Na6ZnAl2 (C2/m)

This crystal was built from Na6ZnSn2 (C2/m) by replacing Sn by Al.

We optimised the atoms and lattice with plane-wave PBE in our DFT code, keeping the symmetry. We then ran r2SCAN (VASP) on the result. For comparison we relaxed it with the machine-learned potential SevenNet-l3i5.

Computing times, on virtual CPUs of a shared Intel Xeon (Granite Rapids) server
Method | k-points | One run
PBE (our DFT code) | 7×7×4 | 82 s on 1 CPU
r2SCAN (VASP) | 7×7×4 | not given
SevenNet-l3i5 | n/a | under 1 s on 1 CPU
One run is the wall time to compute the 9-atom cell from scratch, at fixed geometry with those k-points, plus any analysis of its bands, orbitals and charges, which differs between methods.

The cell's proportions changed by 27% as it relaxed. The relaxed crystal lies within 0.1 Å of the higher symmetry R-3m. In a test of crystals so near a higher symmetry, about one in twenty had stopped over 1 meV per atom short of its minimum. The density of states is a broadened average over interpolated bands, and can be 20% or more from the value at the Fermi level itself.

data_Na6ZnAl2
_symmetry_space_group_name_H-M 'C2/m'
_symmetry_Int_Tables_number 12
_cell_length_a 9.405
_cell_length_b 5.424
_cell_length_c 10.376
_cell_angle_alpha 90
_cell_angle_beta 107.4
_cell_angle_gamma 90
loop_
_atom_site_label
_atom_site_fract_x
_atom_site_fract_y
_atom_site_fract_z
Na1 0.4255 0 0.2729
Na2 0.1906 0 0.5726
Na3 0.697 0 0.0895
Zn1 0 0 0
Al1 0.0853 0 0.2506

At 0 K, SevenNet-l3i5 finds no imaginary vibration in a supercell of 36 atoms. In PBE it is unstable against its elements.

Formation energy (eV/atom): PBE gives 0.099, SevenNet-l3i5 gives 0.083
Volume per atom (Å³): PBE gives 28.06, SevenNet-l3i5 gives 27.71
Bulk modulus (GPa): SevenNet-l3i5 gives 18
Density of states within 0.4 eV of E_F (states/eV per atom): PBE gives 0.46, r2SCAN gives 0.42

It has no band gap in PBE. Local-orbital PBE in the program CP2K has no result, as its relaxation didn't settle in 14 steps.